Relaxed structures: TaNbCo6

The amount of Cu in TaNbCo6 was varied, by putting it in place of one Co atom (next to 8 Co and 4 Ta) in cells of 32, 16 and 8 atoms. In each cell the atoms and the lattice relaxed.

Cu substituting for Co (next to 8 Co and 4 Ta) in TaNbCo6 (P4/mmm), 4.17% Cu, relaxed in PBE (VASP):
{"group": "I4/mmm", "cell": {"a": 7.304, "c": 14.44}, "sites": [["Co", "2a", 0, 0, 0], ["Co", "4c", 0, 0.5, 0], ["Co", "4d", 0, 0.5, 0.25], ["Co", "4e", 0, 0, 0.2514], ["Co", "16n", 0, 0.2495, 0.1256], ["Co", "16n", 0, 0.2511, 0.3748], ["Cu", "2b", 0, 0, 0.5], ["Nb", "8f", 0.25, 0.25, 0.25], ["Ta", "8h", 0.2455, 0.2455, 0]]}

Cu substituting for Co (next to 8 Co and 4 Ta) in TaNbCo6 (P4/mmm), 8.33% Cu, spin-polarized, relaxed in PBE (VASP):
{"group": "I4/mmm", "cell": {"a": 5.19, "c": 14.356}, "sites": [["Co", "2b", 0, 0, 0.5], ["Co", "4e", 0, 0, 0.249], ["Co", "16m", 0.2486, 0.2486, 0.3747], ["Cu", "2a", 0, 0, 0], ["Nb", "4d", 0, 0.5, 0.25], ["Ta", "4c", 0, 0.5, 0]]}

Cu substituting for Co (next to 8 Co and 4 Ta) in TaNbCo6 (P4/mmm), 16.7% Cu, spin-polarized, relaxed in PBE (VASP):
8
Lattice="3.7141 0 0 0 3.7141 0 0 0 7.0768" pbc="T T T"
Ta 0 0 0
Cu 1.857 1.857 0
Co 1.857 0 1.766
Co 0 1.857 1.766
Nb 0 0 3.538
Co 1.857 1.857 3.538
Co 1.857 0 5.311
Co 0 1.857 5.311
